Crystal record: Ba2UMnS5O (I4mm)

This crystal was derived from Ba2UMnO6 (Fm-3m) by replacing 83.3% of the O by S in an ordered pattern.

How was it computed?
We optimised the atoms and lattice with plane-wave PBEsol in our DFT code, keeping the symmetry. We then ran the hybrid HSE06 (VASP) on the result.

Computing times, on virtual CPUs of a shared AMD EPYC server
Method | k-points | One run
PBEsol (our DFT code) | 5×5×5 | 77 s on 1 CPU
r2SCAN (VASP) | 5×5×5 | not given
r2SCANh (VASP) | 3×3×3 | not given
HSE06 (VASP) | 3×3×3 | not given
One run is the wall time to compute the 10-atom cell from scratch, at fixed geometry with those k-points, plus any analysis of its bands, orbitals and charges, which differs between methods. Semilocal runs correct the energies, forces and stresses of r2SCANh (VASP) and HSE06 (VASP) for a coarse k-mesh, and a single run's time leaves them out.

A machine-learned potential finds that this structure, once disturbed, distorts and gains at least 11 meV per atom. The formation energy's elemental references include antiferromagnetic fcc Mn and the S8 molecule. In compounds of U, Np and Pu the orbital moment opposes the spin and is usually the larger, so a spin moment doesn't compare with a measured moment. Spin-orbit coupling is strong in a 5f shell, and a method leaves it out unless its name or settings say otherwise. Spin-orbit coupling splits 5f bands by about 1 eV, so the gaps, masses and densities of states of a method without it are rough. PBEsol: Without a Hubbard U, the 5f levels lie too near the Fermi level, and PBEsol's volumes for magnetic 5f compounds are typically 4 to 5% below the measured ones. HSE06: A partly filled 5f shell can settle in one of several states, which need not be the lowest, nor the same in every cell. The HSE06 k-mesh is coarse, which can put its gap about 0.1 eV off. Bulk Ba2UMnS5O was computed with parallel spins. At its relaxed geometry under PBEsol, one antiparallel start ends within 15 meV per magnetic atom, so the true order is left open.

What does the calculation predict?
Band gap (eV): PBEsol gives 0.24, HSE06 gives 1.62
Formation energy (eV/atom): PBEsol gives −1.737
Spin moment per atom (μB): PBEsol gives 0.50, HSE06 gives 0.50
Volume per atom (Å³): PBEsol gives 22.29

The PBEsol gap is so narrow that the bands may be crossed or inverted.

What is known of its stability?
At 0 K, PBEsol finds it unstable, with imaginary vibration at the zone centre (down to 70i cm⁻¹).

Where are the atoms?
{"space_group": "I4mm (No. 107)", "abc_angstrom": [7.087, 7.087, 8.874], "angles": [90, 90, 90], "sites": [["S", "8c", 0.243, 0.243, 0.498], ["S", "2a", 0, 0, 0.2546], ["O", "2a", 0, 0, 0.7599], ["Mn", "2a", 0, 0, 0.5268], ["Ba", "4b", 0, 0.5, 0.243], ["U", "2a", 0, 0, 0.9807]]}